Relaxed structures: Hf2TiIrO8

The outermost plane of O on both faces of a (010) film of Hf2TiIrO8 was replaced by S or Se. The film has 36 atoms in its cell. They relaxed, at the in-plane lattice that an earlier step gave it.

A (010) film of Hf2TiIrO8, about 10 Å thick ({110} on the underlying tetragonal axes), spin-polarized, relaxed in PBEsol:
36
Lattice="6.1539 0 0 0 6.6428 0 0 0 22.5475" pbc="T T F"
O 1.61 3.321 6.576
O 4.513 3.321 6.629
O 0.065 1.223 7.759
O 2.998 1.282 7.757
Hf 0.016 3.321 7.751
Ir 3.034 3.321 7.831
O 0.065 5.42 7.759
O 2.998 5.36 7.757
Ti 1.546 0 8.038
Hf 4.598 0 8.037
O 1.549 3.321 9.25
O 4.578 3.321 9.206
O 1.598 0 9.846
O 4.581 0 9.974
Hf 0.1 0 11.274
Ir 3.026 0 11.274
O 0.089 2.023 11.274
O 3.002 2.012 11.274
Ti 1.621 3.321 11.274
Hf 4.647 3.321 11.274
O 0.089 4.62 11.274
O 3.002 4.63 11.274
O 4.581 0 12.574
O 1.598 0 12.702
O 1.549 3.321 13.298
O 4.578 3.321 13.342
Ti 1.546 0 14.51
Hf 4.598 0 14.511
Ir 3.034 3.321 14.716
O 0.065 1.223 14.788
O 2.998 1.282 14.791
Hf 0.016 3.321 14.797
O 0.065 5.42 14.788
O 2.998 5.36 14.791
O 4.513 3.321 15.919
O 1.61 3.321 15.972

A (010) film of Hf2TiIrO8, about 10 Å thick ({110} on the underlying tetragonal axes), with S for the outermost O, spin-polarized, relaxed in PBEsol:
36
Lattice="6.1539 0 0 0 6.6428 0 0 0 22.3959" pbc="T T F"
S 1.527 3.321 5.89
S 4.577 3.321 5.938
O 2.992 1.273 7.639
Ir 3.017 3.321 7.57
O 2.992 5.37 7.639
O 0.079 1.234 7.746
O 0.079 5.409 7.746
Hf 4.603 0 7.928
Hf 0.039 3.321 7.922
Ti 1.555 0 7.978
O 4.558 3.321 9.113
O 1.581 3.321 9.198
O 1.606 0 9.788
O 4.579 0 9.872
Hf 0.08 0 11.198
Ir 3.041 0 11.198
O 0.071 2.024 11.198
O 3.002 2.01 11.198
Ti 1.627 3.321 11.198
Hf 4.621 3.321 11.198
O 0.071 4.618 11.198
O 3.002 4.632 11.198
O 4.579 0 12.524
O 1.606 0 12.608
O 1.581 3.321 13.197
O 4.558 3.321 13.283
Ti 1.555 0 14.418
Hf 4.603 0 14.468
Hf 0.039 3.321 14.474
O 0.079 1.234 14.65
O 0.079 5.409 14.65
O 2.992 1.273 14.757
Ir 3.017 3.321 14.826
O 2.992 5.37 14.757
S 1.527 3.321 16.506
S 4.577 3.321 16.458

A (010) film of Hf2TiIrO8, about 10 Å thick ({110} on the underlying tetragonal axes), with Se for the outermost O, relaxed in PBEsol:
36
Lattice="6.1539 0 0 0 6.6428 0 0 0 22.3959" pbc="T T F"
Se 1.718 3.321 5.604
Se 4.424 3.321 5.635
O 0.059 1.247 7.688
O 2.974 1.276 7.69
Ir 3.01 3.321 7.676
O 0.059 5.396 7.688
O 2.974 5.367 7.69
Hf 4.594 0 7.92
Hf 0.058 3.321 7.869
Ti 1.563 0 7.958
O 4.626 3.321 9.101
O 1.532 3.321 9.195
O 1.59 0 9.78
O 4.582 0 9.87
Hf 0.083 0 11.198
Ir 3.034 0 11.198
O 0.078 2.028 11.198
O 3.005 2.017 11.198
Ti 1.629 3.321 11.198
Hf 4.639 3.321 11.198
O 0.078 4.615 11.198
O 3.005 4.625 11.198
O 4.582 0 12.526
O 1.59 0 12.616
O 1.532 3.321 13.201
O 4.626 3.321 13.295
Ti 1.563 0 14.438
Hf 4.594 0 14.476
Hf 0.058 3.321 14.527
O 0.059 1.247 14.708
O 2.974 1.276 14.706
Ir 3.01 3.321 14.72
O 0.059 5.396 14.708
O 2.974 5.367 14.706
Se 1.718 3.321 16.792
Se 4.424 3.321 16.761
